Relaxed structures: InAlN2

In InAlN2, one N atom in 18 (site 2 of 6) was replaced by C, Si or Sb. All runs used one cell of 36 atoms, in which the atoms and the lattice relaxed.

C substituting for N (site 2 of 6) in InAlN2 (Cm), 1 in 18, spin-polarized, relaxed in PBE:
36
Lattice="-5.5472 -5.0241 -0.0239 -5.5472 5.0241 -0.0239 3.997 0 -8.5415" pbc="T T T"
In -1.6 -1.668 -8.408
In 3.907 0 -8.369
In -1.6 1.668 -8.408
N -2.303 0 -7.25
N -2.238 -3.33 -7.214
N -2.238 3.33 -7.214
Al -4.144 -3.273 -6.977
Al -4.184 0 -7.002
Al -4.144 3.273 -6.977
N -4.673 -1.641 -6.031
C 0.846 0 -6.043
N -4.673 1.641 -6.031
Al -1.078 -3.344 -5.71
Al -1.158 0 -5.748
Al -1.078 3.344 -5.71
N -1.615 -1.681 -4.855
N -7.095 0 -4.878
N -1.615 1.681 -4.855
Al -3.494 -1.671 -4.45
Al -8.962 0 -4.488
Al -3.494 1.671 -4.45
N -3.832 -3.354 -3.512
N -3.828 0 -3.491
N -3.832 3.354 -3.512
In -0.423 -1.662 -3.047
In -5.953 0 -3.046
In -0.423 1.662 -3.047
N -6.443 -1.682 -1.83
N -0.897 0 -1.801
N -6.443 1.682 -1.83
In -8.56 -1.666 -1.474
In -8.56 1.666 -1.474
In -3.005 0 -1.433
N -9.034 0 -0.171
N -3.447 -1.685 -0.137
N -3.447 1.685 -0.137

Si substituting for N (site 2 of 6) in InAlN2 (Cm), 1 in 18, spin-polarized, relaxed in PBE:
36
Lattice="-5.6492 -5.0753 0.0025 -5.6492 5.0753 0.0025 4.1122 0 -8.626" pbc="T T T"
In -1.491 -1.639 -8.474
In 4.02 0 -8.466
In -1.491 1.639 -8.474
N -2.164 -3.313 -7.313
N -2.416 0 -7.347
N -2.164 3.313 -7.313
Al -4.061 -3.082 -7.14
Al -4.288 0 -7.053
Al -4.061 3.082 -7.14
N -4.742 -1.616 -6.051
Si 0.795 0 -6.145
N -4.742 1.616 -6.051
Al -1.085 -3.365 -5.746
Al -1.493 0 -5.702
Al -1.085 3.365 -5.746
N -7.175 0 -4.855
N -1.725 -1.745 -4.835
N -1.725 1.745 -4.835
Al -3.592 -1.721 -4.424
Al -3.592 1.721 -4.424
Al -8.992 0 -4.289
N -3.911 -3.394 -3.461
N -3.883 0 -3.496
N -3.911 3.394 -3.461
In -0.429 -1.673 -3.06
In -0.429 1.673 -3.06
In -6.005 0 -3.016
N -6.527 -1.691 -1.807
N -0.905 0 -1.822
N -6.527 1.691 -1.807
In -8.666 -1.659 -1.444
In -3.007 0 -1.447
In -8.666 1.659 -1.444
N -3.451 -1.725 -0.181
N -3.451 1.725 -0.181
N -9.233 0 -0.141

Sb substituting for N (site 2 of 6) in InAlN2 (Cm), 1 in 18, relaxed in PBE:
36
Lattice="-5.6604 -5.0921 0.0077 -5.6604 5.0921 0.0077 4.1285 0 -8.7148" pbc="T T T"
In -1.462 -1.636 -8.567
In 4.04 0 -8.564
In -1.462 1.636 -8.567
N -2.144 -3.31 -7.402
N -2.418 0 -7.41
N -2.144 3.31 -7.402
Al -4.04 -3.021 -7.294
Al -4.04 3.021 -7.294
Al -4.3 0 -7.116
Sb 0.821 0 -6.183
N -4.748 -1.619 -6.117
N -4.748 1.619 -6.117
Al -1.098 -3.379 -5.805
Al -1.098 3.379 -5.805
Al -1.601 0 -5.703
N -1.748 -1.766 -4.87
N -7.196 0 -4.877
N -1.748 1.766 -4.87
Al -3.612 -1.747 -4.454
Al -3.612 1.747 -4.454
Al -8.99 0 -4.194
N -3.88 0 -3.544
N -3.916 -3.393 -3.443
N -3.916 3.393 -3.443
In -0.435 -1.683 -3.08
In -0.435 1.683 -3.08
In -5.999 0 -3.041
N -6.524 -1.686 -1.817
N -0.903 0 -1.841
N -6.524 1.686 -1.817
In -8.67 -1.652 -1.45
In -3.009 0 -1.471
In -8.67 1.652 -1.45
N -3.444 -1.754 -0.23
N -3.444 1.754 -0.23
N -9.247 0 -0.125
